W2ZnS4 (Fd-3m)

W2ZnS4 was modelled from Mo2ZnO4 (R-3m) by replacing Mo by W, then replacing O by S.

r2SCAN: meta-GGA DFT (our DFT code), gave the structure
PBEsol: plane-wave DFT (our DFT code), relaxed for itself
PET-MAD-S 1.6: machine-learned potential, relaxed for itself
TPSS: meta-GGA DFT (VASP), at the r2SCAN geometry

Computing times, on virtual CPUs of a shared AMD EPYC server
Method | k-points | One run
r2SCAN (our DFT code) | 6×6×6 | 40 s on 1 CPU
PBEsol (our DFT code) | 6×6×6 | 26 s on 1 CPU
TPSS (VASP) | 6×6×6 | not given
HSE06 (our DFT code) | 6×6×6 | 40 s on 8 CPUs
PET-MAD-S 1.6 | n/a | under 1 s on 1 CPU
One run is the wall time to compute the 14-atom cell from scratch, at fixed geometry with those k-points, plus any analysis of its bands, orbitals and charges, which differs between methods.

A machine-learned potential finds that this structure, once disturbed, distorts and gains at least 217 meV per atom. The formation energy's elemental references include the S8 molecule. The density of states is a broadened average over interpolated bands, and can be 20% or more from the value at the Fermi level itself.

The crystal is cubic, Fd-3m (No. 227, origin choice 1), with a = 9.995 Å. Its sites are S 32e (0.119, 0.119, 0.381); Zn 8a (0, 0, 0); W 16d (0.125, 0.125, 0.625).

At 0 K, r2SCAN finds it unstable, with imaginary vibration at the zone centre (down to 326i cm⁻¹).

Formation energy (eV/atom): r2SCAN gives −0.431, PBEsol gives −0.387
Volume per atom (Å³): r2SCAN gives 17.83, PBEsol gives 17.42, PET-MAD-S 1.6 gives 17.78
Bulk modulus (GPa): PBEsol gives 131, PET-MAD-S 1.6 gives 130
Density of states within 0.4 eV of E_F (states/eV per atom): r2SCAN gives 0.56, PBEsol gives 0.63, TPSS gives 0.64
Shear modulus (GPa): PBEsol gives 28, PET-MAD-S 1.6 gives 30
Debye temperature from elasticity (K): PBEsol gives 250, PET-MAD-S 1.6 gives 260
Highest phonon at Γ (cm⁻¹): r2SCAN gives 442, PBEsol gives 443, PET-MAD-S 1.6 gives 463

It has no band gap in r2SCAN, and the states at the Fermi level are mainly W d.